Relaxed structures from a DFT study of Ge on Sn's site in SnO2 (P42/mnm)

They can include metastable forms and reference structures, such as a clean host or a free molecule. Learned potentials proposed many of the starting structures, and made any amorphous part.

A periodic cell (GeO48Sn23), relaxed in r2SCAN:
72
Lattice="9.5187 0 0 0 9.5187 0 0 0 9.6027" pbc="T T T"
Ge 0.002 0.001 0
O 8.631 0.885 1.49
O 0.89 8.634 1.489
O 3.826 0.914 1.597
Sn 2.348 2.348 1.587
Sn 7.159 2.361 1.584
O 0.916 3.826 1.597
O 5.69 3.831 1.595
O 3.831 5.687 1.595
O 8.604 5.692 1.598
Sn 2.362 7.158 1.585
Sn 7.172 7.171 1.587
O 5.695 8.606 1.597
Sn 0.001 -0.001 3.165
Sn 4.76 -0.001 3.196
O 6.241 1.438 3.189
O 1.449 1.451 3.205
O 3.297 3.296 3.185
O 8.083 3.277 3.189
Sn 0.001 4.759 3.195
Sn 4.76 4.76 3.191
O 1.437 6.241 3.189
O 6.223 6.224 3.185
O 3.28 8.081 3.189
O 8.071 8.069 3.205
O 3.848 0.932 4.8
O 8.603 0.916 4.801
Sn 2.388 2.388 4.8
Sn 7.149 2.371 4.8
O 0.934 3.848 4.799
O 5.688 3.833 4.8
O 3.833 5.686 4.8
O 8.586 5.67 4.799
Sn 2.371 7.149 4.8
Sn 7.133 7.132 4.8
O 0.918 8.603 4.8
O 5.673 8.587 4.8
Sn 4.76 0 6.404
O 1.45 1.45 6.395
O 6.241 1.438 6.41
O 3.298 3.296 6.414
O 8.083 3.277 6.41
Sn 0.001 4.76 6.403
Sn 4.76 4.76 6.409
O 1.438 6.241 6.41
O 6.224 6.223 6.415
O 3.28 8.081 6.41
O 8.071 8.068 6.395
Sn 0.001 9.517 6.436
O 3.825 0.914 8.002
Sn 2.349 2.349 8.012
Sn 7.159 2.361 8.015
O 0.916 3.826 8.002
O 5.689 3.83 8.005
O 3.83 5.688 8.005
O 8.604 5.691 8.002
Sn 2.361 7.159 8.015
Sn 7.172 7.171 8.013
O 5.695 8.605 8.002
O 8.632 0.885 8.11
O 0.89 8.634 8.111
Sn 4.76 0 9.601
O 1.382 1.386 9.6
O 6.194 1.47 9.601
O 3.28 3.278 9.601
O 8.052 3.323 9.601
Sn 0.001 4.76 9.601
Sn 4.76 4.76 9.601
O 1.47 6.195 9.601
O 6.24 6.241 9.602
O 3.326 8.048 9.601
O 8.139 8.132 9.602

A periodic cell (GeO48Sn23, charge +2), relaxed in r2SCAN:
72
Lattice="9.5187 0 0 0 9.5187 0 0 0 9.6027" pbc="T T T"
Sn 4.771 0.002 0
O 3.218 3.193 0.008
O 1.427 6.255 0.03
O 1.42 0.642 0.557
O 8.536 0.815 1.449
O 1.085 8.911 1.404
O 3.871 0.934 1.617
Sn 7.128 2.374 1.577
O 0.923 3.766 1.567
O 5.666 3.824 1.582
O 3.84 5.622 1.584
O 8.586 5.667 1.59
Sn 2.478 7.108 1.574
Sn 7.128 7.119 1.595
O 5.7 8.589 1.592
Sn 2.412 2.355 1.677
O 1.397 6.307 3.129
O 8.128 8.061 3.149
Sn 9.436 0.097 3.204
O 6.251 1.442 3.197
O 1.41 1.476 3.224
O 3.32 3.304 3.217
O 8.1 3.252 3.176
Sn 0.003 4.751 3.181
Sn 4.785 4.76 3.205
O 6.223 6.233 3.199
O 3.298 8.081 3.172
Sn 4.791 9.512 3.207
O 3.834 0.916 4.797
O 8.576 0.95 4.843
Sn 2.38 2.372 4.787
Sn 7.12 2.406 4.808
O 0.953 3.863 4.789
O 5.702 3.875 4.803
O 3.814 5.72 4.768
O 8.593 5.673 4.782
Sn 2.347 7.171 4.782
Sn 7.178 7.157 4.785
O 5.702 8.589 4.8
O 0.913 8.65 4.769
O 3.35 3.349 6.309
Sn 0.022 0.011 6.423
O 1.468 1.482 6.426
O 6.209 1.46 6.414
O 8.072 3.298 6.413
Sn -0.001 4.759 6.39
Sn 4.759 4.838 6.379
O 6.226 6.243 6.387
O 1.416 6.256 6.401
O 3.257 8.089 6.412
O 8.082 8.084 6.401
Sn 4.76 9.507 6.397
Sn 2.502 2.485 7.876
O 3.777 0.911 8.015
Sn 7.114 2.411 8.002
O 0.939 3.787 8.02
O 5.624 3.831 7.981
O 3.764 5.651 8.01
O 8.61 5.68 7.996
Sn 7.149 7.137 7.978
Sn 2.325 7.176 8.012
O 5.703 8.613 8
O 8.637 0.96 8.096
O 0.806 8.636 8.119
Ge 9.243 9.471 9.493
O 6.189 1.475 9.58
O 8.049 3.318 9.595
Sn 4.767 4.756 9.582
Sn 9.515 4.76 9.6
O 6.226 6.226 9.578
O 3.356 8.03 9.585
O 8.107 8.064 9.6

A periodic cell (GeO48Sn23, charge +2), relaxed in r2SCAN:
72
Lattice="9.5187 0 0 0 9.5187 0 0 0 9.6027" pbc="T T T"
Sn 4.786 0.048 0.027
O 1.319 1.371 0.026
O 3.253 3.287 0.025
Sn 0.052 4.81 0.009
Sn 4.708 4.807 0.003
O 6.244 6.25 0.025
O 1.456 6.289 0.016
O 3.276 8.143 0.032
O 8.143 8.209 0.036
O 6.238 1.528 0.06
Sn 7.121 2.682 1.529
O 0.735 8.781 1.5
Sn 2.337 2.353 1.614
O 0.898 3.833 1.621
O 5.577 3.883 1.627
O 3.792 5.737 1.604
O 8.581 5.674 1.602
Sn 2.34 7.202 1.6
Sn 7.171 7.17 1.622
O 5.654 8.562 1.615
O 3.879 0.969 1.651
O 7.721 0.85 2.289
O 6.519 1.25 3.153
O 1.379 1.452 3.208
O 3.254 3.329 3.203
O 8.027 3.377 3.207
Sn 0.018 4.803 3.224
Sn 4.686 4.82 3.228
O 6.196 6.222 3.211
O 1.413 6.298 3.2
O 3.195 8.119 3.211
Sn 4.723 9.433 3.209
O 8.119 7.98 3.262
Sn 9.485 9.489 3.296
O 3.93 1 4.763
Sn 2.375 2.396 4.814
O 0.914 3.85 4.821
O 5.669 3.788 4.773
O 3.827 5.707 4.847
O 8.584 5.663 4.842
Sn 7.119 7.101 4.841
Sn 2.361 7.153 4.84
O 5.668 8.577 4.811
O 8.624 0.974 4.88
Sn 7.232 2.465 4.871
O 0.914 8.604 4.859
Sn 4.778 0.037 6.412
O 1.472 1.435 6.416
O 6.275 1.458 6.408
O 3.301 3.3 6.423
Sn 4.78 4.724 6.424
Sn 0.028 4.799 6.441
O 6.216 6.2 6.448
O 1.465 6.255 6.443
O 3.3 8.124 6.41
O 8.052 8.087 6.42
Sn 9.507 0.012 6.452
O 8.107 3.32 6.486
O 3.853 0.957 8.028
Sn 2.35 2.364 8.023
Sn 7.157 2.35 8.031
O 0.954 3.865 8.026
O 3.84 5.7 8.005
O 8.623 5.738 8.039
Sn 2.436 7.17 8.015
Sn 7.159 7.182 8.034
O 0.934 8.589 8.05
O 5.701 8.639 8.032
O 8.653 0.867 8.149
O 5.688 3.829 8.056
Ge 0.118 9.394 9.447
O 8.154 3.312 9.571

A periodic cell (GeO96Sn47), relaxed in r2SCAN:
144
Lattice="-9.5187 -9.5187 0 9.5187 -9.5187 0 0 -9.5187 9.6027" pbc="T T T"
O -1.468 -15.711 0
Sn -0.002 -14.273 0
O -3.301 -12.82 0
O 1.453 -12.82 0
O -6.191 -10.988 0
O -1.453 -10.972 0
O 3.301 -10.972 0
Sn -4.754 -9.521 0
Sn 0 -9.519 0
Sn 4.754 -9.517 0
O -8.14 -8.139 0
O -3.301 -8.066 0
O 1.453 -8.065 0
O 6.191 -8.05 0
O -6.237 -6.238 0
O -1.453 -6.218 0
O 3.302 -6.218 0
Sn -4.759 -4.76 0
Sn 0.002 -4.765 0
Sn 4.76 -4.76 0
O -3.282 -3.281 0
O 1.468 -3.327 0
O -1.378 -1.38 0
Ge 0.001 0 0
O -0.888 -18.151 1.473
O -8.63 -10.406 1.473
Sn -2.362 -16.676 1.584
Sn 2.349 -16.688 1.586
O -3.829 -15.208 1.601
O 0.92 -15.208 1.595
O 3.834 -13.354 1.596
O -5.69 -13.348 1.601
O -0.92 -13.348 1.605
Sn -7.156 -11.881 1.585
Sn -2.377 -11.896 1.604
Sn 2.376 -11.895 1.603
Sn 7.17 -11.868 1.585
O -3.829 -10.438 1.605
O 0.922 -10.441 1.611
O 5.69 -10.439 1.595
O -5.69 -8.599 1.595
O -0.922 -8.597 1.611
O 3.829 -8.599 1.605
Sn -2.376 -7.143 1.603
Sn 2.377 -7.142 1.604
O -3.834 -5.684 1.596
O 0.92 -5.69 1.605
O -0.92 -3.83 1.595
Sn 0 -19.038 3.138
O -1.447 -20.486 3.195
O -3.282 -17.601 3.186
O 1.447 -17.59 3.195
O -1.436 -15.756 3.186
O -6.215 -15.734 3.202
O 3.298 -15.74 3.186
Sn -4.759 -14.278 3.195
Sn 0.003 -14.28 3.2
Sn 4.76 -14.278 3.201
O -8.083 -12.8 3.186
O -3.304 -12.823 3.202
O 1.455 -12.822 3.206
O 6.221 -12.816 3.186
O -6.237 -10.955 3.186
O -1.454 -10.974 3.211
O 3.303 -10.974 3.206
Sn -4.762 -9.515 3.2
Sn 0 -9.519 3.226
Sn 4.762 -9.522 3.2
O -3.303 -8.064 3.206
O 1.455 -8.064 3.211
O -1.455 -6.216 3.206
Sn -0.003 -4.757 3.2
O 0.921 -19.959 4.766
O -5.679 -18.109 4.8
O -0.922 -18.116 4.766
O 3.839 -18.109 4.803
Sn -7.136 -16.655 4.808
Sn -2.375 -16.663 4.793
Sn 2.383 -16.655 4.795
O -8.59 -15.198 4.8
O -3.832 -15.205 4.798
O 0.929 -15.198 4.803
O 5.687 -15.205 4.805
O -5.687 -13.351 4.798
O -0.929 -13.359 4.8
O 3.832 -13.351 4.805
O 8.59 -13.359 4.803
Sn -7.144 -11.893 4.792
Sn -2.383 -11.902 4.808
Sn 2.375 -11.893 4.811
Sn 7.136 -11.902 4.795
O -3.84 -10.447 4.8
O 0.922 -10.44 4.837
O 5.679 -10.447 4.803
O -0.921 -8.598 4.837
Sn -2.374 -7.144 4.811
Sn 0.003 -23.799 6.403
O 1.455 -22.34 6.397
O -1.455 -20.492 6.392
O 3.303 -20.492 6.397
Sn -4.761 -19.034 6.403
Sn 0 -19.038 6.377
Sn 4.761 -19.041 6.403
O -3.303 -17.583 6.397
O 1.455 -17.583 6.392
O 6.237 -17.602 6.418
O 8.083 -15.756 6.418
O -6.221 -15.74 6.417
O -1.454 -15.735 6.397
O 3.304 -15.734 6.401
Sn -4.759 -14.278 6.402
Sn -0.003 -14.276 6.403
Sn 4.759 -14.278 6.409
O -3.298 -12.816 6.417
O 1.436 -12.8 6.418
O 6.215 -12.823 6.401
O -1.447 -10.967 6.408
O 3.282 -10.955 6.417
O 1.447 -8.071 6.408
Sn 0 -9.519 6.465
O 0.92 -24.727 8.008
O -0.92 -22.867 7.998
O 3.834 -22.872 8.008
Sn -2.377 -21.414 7.999
Sn 2.376 -21.414 8
O -3.829 -19.957 7.998
O 0.922 -19.96 7.992
O 5.69 -19.957 8.008
O -5.69 -18.118 8.008
O -0.922 -18.116 7.992
O 3.829 -18.118 7.998
Sn -7.169 -16.688 8.017
Sn -2.376 -16.661 8
Sn 2.377 -16.661 7.999
Sn 7.157 -16.676 8.019
O -3.834 -15.203 8.007
O 0.92 -15.209 7.998
O 5.69 -15.209 8.001
O -0.92 -13.348 8.008
O 3.829 -13.348 8.002
Sn -2.349 -11.868 8.018
Sn 2.362 -11.881 8.019
O 8.631 -18.15 8.13
O 0.889 -10.405 8.13

A periodic cell (GeO48Sn23, charge +2), relaxed in HSE06:
72
Lattice="9.5187 0 0 0 9.5187 0 0 0 9.6027" pbc="T T T"
O 3.195 3.176 0.004
O 1.449 6.243 0.029
O 1.358 0.574 0.609
O 1.074 8.903 1.435
O 8.518 0.804 1.455
O 3.855 0.924 1.612
Sn 7.128 2.37 1.577
O 0.916 3.764 1.568
O 5.664 3.825 1.577
O 3.858 5.628 1.581
O 8.603 5.679 1.587
Sn 2.487 7.103 1.575
Sn 7.133 7.132 1.598
O 5.694 8.597 1.59
Sn 2.408 2.356 1.681
O 1.425 6.287 3.132
Sn 9.436 0.094 3.201
O 1.413 1.478 3.225
O 6.244 1.451 3.197
O 3.315 3.302 3.215
O 8.09 3.258 3.174
Sn 0.002 4.754 3.181
Sn 4.789 4.758 3.203
O 6.234 6.233 3.195
O 3.302 8.072 3.174
O 8.117 8.066 3.157
Sn 4.786 9.516 3.204
O 3.834 0.917 4.796
O 8.586 0.948 4.838
Sn 2.376 2.378 4.786
Sn 7.127 2.401 4.804
O 0.938 3.859 4.789
O 5.704 3.877 4.801
O 3.834 5.721 4.768
O 8.601 5.681 4.782
Sn 2.354 7.167 4.783
Sn 7.171 7.159 4.786
O 0.91 8.644 4.768
O 5.695 8.595 4.799
O 3.348 3.355 6.306
Sn 0.026 0.001 6.419
O 1.473 1.483 6.426
O 6.215 1.465 6.412
O 8.068 3.299 6.413
Sn 4.766 4.843 6.376
Sn 9.517 4.762 6.388
O 1.432 6.249 6.4
O 6.234 6.244 6.389
O 3.255 8.087 6.413
O 8.073 8.085 6.4
Sn 4.758 9.512 6.397
Sn 2.506 2.495 7.861
O 3.784 0.919 8.009
Sn 7.114 2.41 7.999
O 0.935 3.791 8.014
O 5.629 3.842 7.985
O 3.788 5.656 8.012
O 8.618 5.684 7.997
Sn 7.151 7.143 7.976
Sn 2.326 7.174 8.011
O 5.694 8.616 7.998
O 8.633 0.949 8.1
O 0.796 8.631 8.11
Ge 9.223 9.477 9.486
Sn 4.767 0.004 9.598
O 6.185 1.483 9.578
O 8.047 3.315 9.593
Sn 0.002 4.759 9.598
Sn 4.782 4.768 9.583
O 6.245 6.238 9.581
O 3.344 8.035 9.585
O 8.105 8.083 9.597

A periodic cell (GeO48Sn23), relaxed in HSE06:
72
Lattice="9.5187 0 0 0 9.5187 0 0 0 9.6027" pbc="T T T"
Ge 0.002 0.001 0
O 8.633 0.883 1.49
O 0.888 8.636 1.489
O 3.828 0.912 1.597
Sn 2.348 2.348 1.587
Sn 7.159 2.361 1.584
O 0.914 3.828 1.597
O 5.688 3.833 1.595
O 3.833 5.686 1.595
O 8.605 5.69 1.597
Sn 2.362 7.158 1.585
Sn 7.172 7.171 1.587
O 5.693 8.608 1.598
Sn 0.001 -0.001 3.165
Sn 4.76 -0.001 3.196
O 6.243 1.44 3.189
O 1.451 1.453 3.205
O 3.295 3.294 3.185
O 8.081 3.275 3.189
Sn 0.001 4.759 3.195
Sn 4.76 4.76 3.191
O 1.439 6.243 3.189
O 6.225 6.226 3.185
O 3.277 8.079 3.189
O 8.069 8.067 3.205
O 3.85 0.931 4.8
O 8.605 0.914 4.801
Sn 2.388 2.387 4.8
Sn 7.149 2.37 4.8
O 0.932 3.85 4.8
O 5.686 3.835 4.8
O 3.835 5.684 4.8
O 8.588 5.668 4.799
Sn 2.371 7.149 4.8
Sn 7.133 7.132 4.8
O 0.916 8.605 4.8
O 5.671 8.589 4.8
Sn 4.76 0 6.404
O 6.243 1.44 6.41
O 1.452 1.452 6.395
O 3.296 3.294 6.414
O 8.081 3.275 6.41
Sn 0.001 4.76 6.403
Sn 4.76 4.76 6.409
O 1.44 6.243 6.41
O 6.226 6.225 6.415
O 3.278 8.078 6.41
O 8.069 8.066 6.395
Sn 0.001 9.517 6.436
O 3.827 0.912 8.002
Sn 2.349 2.349 8.012
Sn 7.159 2.361 8.015
O 0.914 3.828 8.002
O 5.687 3.832 8.005
O 3.832 5.686 8.005
O 8.606 5.69 8.002
Sn 2.361 7.159 8.015
Sn 7.172 7.171 8.013
O 5.693 8.607 8.002
O 8.634 0.883 8.11
O 0.888 8.636 8.111
Sn 4.76 0 9.601
O 1.384 1.388 9.6
O 6.196 1.472 9.601
O 3.278 3.276 9.601
O 8.049 3.321 9.601
Sn 0.001 4.76 9.601
Sn 4.76 4.76 9.601
O 1.472 6.197 9.601
O 6.242 6.243 9.602
O 3.324 8.046 9.601
O 8.136 8.13 9.602

A periodic cell (GeO48Sn23, charge +1, net moment 1 μB), relaxed in HSE06:
72
Lattice="9.5187 0 0 0 9.5187 0 0 0 9.6027" pbc="T T T"
Sn 4.763 0.004 0.001
O 1.37 1.34 0.019
Sn 9.516 4.757 0.001
O 1.466 6.213 0.023
O 3.307 8.054 0.023
O 8.18 8.15 0.019
O 0.904 8.616 1.445
O 8.648 0.872 1.475
O 3.825 0.911 1.599
Sn 2.357 2.356 1.591
Sn 7.156 2.364 1.581
O 0.919 3.827 1.598
O 5.697 3.823 1.596
O 3.888 5.632 1.596
O 8.608 5.695 1.599
Sn 2.475 7.044 1.593
Sn 7.164 7.163 1.591
O 5.693 8.601 1.598
Sn 4.763 0.004 3.197
Sn 9.447 0.072 3.224
O 1.446 1.424 3.188
O 6.256 1.436 3.191
O 3.297 3.284 3.191
O 8.084 3.264 3.191
Sn 4.787 4.733 3.209
Sn 9.516 4.756 3.197
O 6.235 6.223 3.191
O 1.441 6.25 3.172
O 3.27 8.079 3.172
O 8.096 8.073 3.188
O 3.844 0.921 4.798
O 8.581 0.938 4.838
Sn 2.391 2.383 4.803
Sn 7.128 2.392 4.811
O 0.933 3.845 4.796
O 5.679 3.841 4.817
O 3.828 5.691 4.785
O 8.598 5.675 4.798
Sn 7.137 7.129 4.804
Sn 2.362 7.157 4.798
O 0.901 8.619 4.784
O 5.675 8.587 4.796
O 1.448 1.45 6.397
O 6.227 1.45 6.413
O 3.291 3.298 6.415
O 8.071 3.292 6.413
Sn 0.006 4.757 6.405
Sn 4.735 4.785 6.41
O 6.222 6.229 6.415
O 1.438 6.252 6.414
O 3.268 8.081 6.414
O 8.07 8.072 6.397
Sn 0.008 9.511 6.433
Sn 4.762 9.513 6.405
O 3.821 0.901 8.006
Sn 2.353 2.343 8.01
Sn 7.135 2.385 8.007
O 0.915 3.821 8.011
O 5.678 3.843 7.992
O 3.827 5.693 8.026
O 8.618 5.699 8.006
Sn 2.35 7.17 8.025
Sn 7.177 7.167 8.01
O 5.7 8.605 8.011
O 8.609 0.911 8.079
O 0.865 8.655 8.116
Ge 9.442 0.078 9.511
O 6.205 1.469 9.599
O 3.275 3.262 9.6
O 8.051 3.314 9.599
Sn 4.786 4.734 9.589
O 6.258 6.245 9.6

A periodic cell (GeO48Sn23), relaxed in DD-RSH-CAM:
72
Lattice="9.5187 0 0 0 9.5187 0 0 0 9.6027" pbc="T T T"
O 1.385 1.385 -0.001
O 8.638 0.879 1.482
O 0.882 8.639 1.482
O 3.829 0.909 1.597
Sn 2.35 2.349 1.588
Sn 7.158 2.361 1.582
O 0.911 3.83 1.598
O 5.684 3.837 1.594
O 3.837 5.682 1.595
O 8.61 5.689 1.597
Sn 2.363 7.157 1.581
Sn 7.171 7.17 1.588
O 5.692 8.61 1.597
Sn 0.001 0.001 3.163
Sn 4.76 0.001 3.196
O 6.244 1.444 3.188
O 1.452 1.452 3.2
O 3.292 3.291 3.189
O 8.076 3.275 3.188
Sn 0.001 4.759 3.196
Sn 4.761 4.758 3.191
O 1.444 6.245 3.188
O 6.228 6.228 3.19
O 3.276 8.075 3.188
O 8.069 8.067 3.201
O 3.85 0.925 4.8
O 8.606 0.913 4.8
Sn 2.384 2.384 4.8
Sn 7.149 2.371 4.8
O 5.684 3.837 4.8
O 0.927 3.85 4.8
O 3.837 5.682 4.799
O 8.594 5.669 4.8
Sn 2.372 7.148 4.8
Sn 7.136 7.135 4.8
O 0.914 8.606 4.8
O 5.67 8.593 4.8
Sn 0.001 0.002 6.438
Sn 4.76 0.001 6.404
O 6.244 1.444 6.412
O 1.453 1.452 6.399
O 3.292 3.291 6.41
O 8.076 3.275 6.412
Sn 0.001 4.759 6.404
Sn 4.76 4.759 6.408
O 1.444 6.244 6.412
O 6.228 6.228 6.41
O 3.277 8.075 6.412
O 8.069 8.067 6.399
O 3.829 0.908 8.002
Sn 2.349 2.348 8.012
Sn 7.158 2.362 8.018
O 0.911 3.829 8.002
O 5.683 3.837 8.006
O 3.837 5.682 8.005
O 8.61 5.69 8.002
Sn 2.363 7.157 8.018
Sn 7.171 7.171 8.011
O 5.691 8.61 8.003
O 8.638 0.88 8.117
O 0.882 8.638 8.117
Ge 0.002 0.001 9.601
Sn 4.76 0.001 9.601
O 6.203 1.47 9.601
O 3.272 3.271 9.601
O 8.051 3.316 9.601
Sn 0.001 4.759 9.601
Sn 4.76 4.759 9.602
O 1.47 6.202 9.601
O 6.248 6.248 9.601
O 3.319 8.049 9.601
O 8.136 8.133 9.601

A periodic cell (GeO48Sn23, charge +1, net moment 1 μB), relaxed in DD-RSH-CAM:
72
Lattice="9.5187 0 0 0 9.5187 0 0 0 9.6027" pbc="T T T"
Sn 4.761 0.003 0.001
O 1.364 1.345 0.013
Sn 9.516 4.759 0.001
O 1.475 6.212 0.026
O 3.308 8.045 0.026
O 8.175 8.156 0.013
O 8.652 0.868 1.476
O 0.909 8.611 1.451
O 3.823 0.905 1.599
Sn 2.351 2.351 1.589
Sn 7.155 2.365 1.581
O 0.915 3.828 1.598
O 5.696 3.824 1.596
O 3.899 5.62 1.595
O 8.614 5.696 1.599
Sn 2.493 7.027 1.594
Sn 7.169 7.169 1.589
O 5.692 8.605 1.598
Sn 4.763 0.003 3.196
Sn 9.439 0.08 3.235
O 1.441 1.426 3.189
O 6.257 1.44 3.192
O 3.294 3.279 3.189
O 8.08 3.263 3.192
Sn 4.791 4.729 3.211
Sn 9.516 4.757 3.196
O 1.454 6.244 3.171
O 6.24 6.226 3.189
O 3.276 8.066 3.171
O 8.094 8.079 3.189
O 3.844 0.918 4.797
O 8.579 0.94 4.844
Sn 2.39 2.383 4.803
Sn 7.125 2.394 4.813
O 0.927 3.845 4.797
O 5.677 3.843 4.817
O 3.832 5.688 4.785
O 8.602 5.676 4.797
Sn 7.136 7.13 4.803
Sn 2.362 7.158 4.797
O 0.897 8.623 4.786
O 5.675 8.593 4.797
O 1.448 1.451 6.397
O 6.225 1.455 6.413
O 3.288 3.295 6.413
O 8.065 3.294 6.413
Sn 0.005 4.76 6.405
Sn 4.736 4.784 6.409
O 6.224 6.232 6.414
O 1.443 6.254 6.415
O 3.266 8.077 6.415
O 8.069 8.071 6.397
Sn 0.009 9.511 6.435
Sn 4.759 9.515 6.405
O 3.821 0.899 8.007
Sn 2.35 2.344 8.009
Sn 7.133 2.387 8.007
O 0.911 3.825 8.01
O 5.675 3.845 7.992
O 3.831 5.688 8.026
O 8.62 5.698 8.007
Sn 2.351 7.169 8.028
Sn 7.176 7.17 8.009
O 5.695 8.609 8.009
O 8.608 0.911 8.078
O 0.86 8.66 8.117
Ge 9.435 0.085 9.505
O 6.208 1.471 9.599
O 3.271 3.256 9.601
O 8.049 3.312 9.599
Sn 4.79 4.73 9.587
O 6.263 6.25 9.601

A periodic cell (GeO48Sn23, charge +2), relaxed in HSE06:
72
Lattice="9.5187 0 0 0 9.5187 0 0 0 9.6027" pbc="T T T"
O 3.189 3.177 0.002
O 1.446 6.245 0.024
O 1.31 0.349 0.656
O 8.519 0.809 1.449
O 3.836 0.923 1.605
Sn 7.129 2.369 1.574
O 0.912 3.766 1.563
O 5.661 3.827 1.571
O 3.855 5.629 1.579
O 8.604 5.685 1.587
Sn 2.475 7.106 1.585
Sn 7.141 7.143 1.601
O 5.698 8.606 1.584
O 1.124 8.815 1.617
Sn 2.424 2.384 1.685
O 1.432 6.272 3.144
Sn 9.444 0.09 3.194
O 1.413 1.504 3.208
O 6.234 1.456 3.193
O 3.324 3.317 3.22
O 8.083 3.265 3.171
Sn 0.001 4.756 3.182
Sn 4.796 4.768 3.203
O 6.235 6.236 3.191
O 3.339 8.043 3.188
O 8.103 8.074 3.166
Sn 4.782 9.513 3.203
O 3.831 0.922 4.793
O 8.593 0.955 4.828
Sn 2.375 2.382 4.782
Sn 7.124 2.404 4.8
O 0.934 3.858 4.789
O 5.705 3.879 4.802
O 3.838 5.72 4.771
O 8.598 5.685 4.781
Sn 2.361 7.165 4.784
Sn 7.168 7.162 4.786
O 0.919 8.648 4.76
O 5.697 8.602 4.801
O 3.346 3.359 6.306
Sn 0.033 0.002 6.397
O 1.475 1.492 6.421
O 6.213 1.468 6.411
O 8.061 3.308 6.409
Sn 4.765 4.846 6.376
Sn 9.516 4.767 6.386
O 1.438 6.244 6.396
O 6.235 6.246 6.389
O 3.261 8.087 6.413
O 8.066 8.097 6.394
Sn 4.757 9.515 6.395
Sn 2.502 2.501 7.864
O 3.778 0.921 8.007
Sn 7.108 2.423 7.996
O 0.93 3.794 8.009
O 5.62 3.844 7.987
O 3.787 5.66 8.013
O 8.615 5.69 7.994
Sn 7.154 7.149 7.97
Sn 2.32 7.18 8.008
O 5.697 8.618 7.998
O 8.646 0.979 8.08
O 0.79 8.627 8.066
Ge 9.198 9.496 9.45
Sn 4.76 0.004 9.595
O 6.188 1.478 9.572
O 8.044 3.323 9.59
Sn 0.001 4.765 9.595
Sn 4.791 4.789 9.583
O 6.252 6.249 9.582
O 3.341 8.032 9.585
O 8.123 8.084 9.593

A periodic cell (GeO48Sn23, charge +2), relaxed in DD-RSH-CAM:
72
Lattice="9.5187 0 0 0 9.5187 0 0 0 9.6027" pbc="T T T"
O 3.17 3.159 -0.001
O 1.456 6.242 0.021
O 1.287 0.312 0.672
O 8.515 0.807 1.449
O 3.836 0.922 1.605
Sn 7.127 2.37 1.573
O 0.913 3.769 1.566
O 5.66 3.833 1.568
O 3.865 5.633 1.576
O 8.611 5.687 1.587
Sn 2.477 7.101 1.587
Sn 7.144 7.148 1.602
O 5.694 8.61 1.583
O 1.1 8.78 1.634
Sn 2.433 2.391 1.698
O 1.445 6.264 3.149
Sn 9.444 0.089 3.199
O 1.419 1.503 3.205
O 6.233 1.462 3.193
O 3.326 3.32 3.225
O 8.078 3.266 3.17
Sn 0.001 4.757 3.183
Sn 4.799 4.772 3.203
O 6.241 6.239 3.188
O 3.337 8.044 3.187
O 8.092 8.078 3.17
Sn 4.781 9.514 3.203
O 3.832 0.921 4.792
O 8.595 0.955 4.827
Sn 2.375 2.384 4.78
Sn 7.125 2.406 4.8
O 0.929 3.857 4.788
O 5.706 3.885 4.8
O 3.847 5.721 4.773
O 8.602 5.686 4.78
Sn 2.364 7.167 4.784
Sn 7.165 7.162 4.787
O 0.915 8.648 4.765
O 5.694 8.606 4.8
O 3.347 3.362 6.3
Sn 0.03 0.003 6.396
O 1.479 1.495 6.417
O 6.217 1.473 6.41
O 8.059 3.307 6.409
Sn 4.769 4.845 6.375
Sn 9.516 4.769 6.385
O 1.442 6.247 6.396
O 6.237 6.247 6.389
O 3.26 8.086 6.413
O 8.062 8.094 6.394
Sn 4.758 9.517 6.393
Sn 2.506 2.507 7.849
O 3.788 0.927 8
Sn 7.107 2.425 7.995
O 0.932 3.802 8.003
O 5.623 3.851 7.99
O 3.798 5.662 8.013
O 8.617 5.688 7.994
Sn 7.153 7.149 7.968
Sn 2.322 7.181 8.008
O 5.692 8.62 7.997
O 8.639 0.967 8.085
O 0.782 8.632 8.058
Ge 9.188 9.484 9.45
Sn 4.759 0.005 9.593
O 6.189 1.482 9.572
O 8.046 3.317 9.59
Sn 0.003 4.765 9.594
Sn 4.803 4.801 9.582
O 6.261 6.255 9.584
O 3.331 8.036 9.588
O 8.114 8.082 9.589
